Computed properties of TiCrBi (P-62m)

TiCrBi was built from TiCrP (P-62m) by replacing P by Bi.

We optimised the atoms and lattice with plane-wave PBE in GPAW, keeping the symmetry.

Computing times, on virtual CPUs of a shared server
Method | k-points | One run
PBE (GPAW) | 6×6×10 | 2.8 min on 8 CPUs
r2SCAN (VASP) | 6×6×10 | not given
One run is the wall time to compute the 9-atom cell from scratch, at fixed geometry with those k-points, plus any analysis of its bands, orbitals and charges, which differs between methods.

A machine-learned potential finds that this structure, once disturbed, distorts and gains at least 73 meV per atom.

The crystal is hexagonal (P-62m). Its primitive cell in extended XYZ format, in Å:
9
Lattice="7.1806 0 0 -3.5903 6.2186 0 0 0 3.9588" pbc="T T T"
Bi 3.59 2.073 0
Bi 0 4.146 0
Bi 0 0 1.979
Ti 1.49 2.581 1.979
Ti 4.2 0 1.979
Ti -2.1 3.637 1.979
Cr -0.918 1.591 0
Cr 1.837 0 0
Cr 2.672 4.628 0

Method
PBE

The spins were started parallel, and another order may lie lower. The machine-learned potential PET-OMat-S has no result, as it relaxes the crystal to another structure.

In PBE it is unstable against its elements.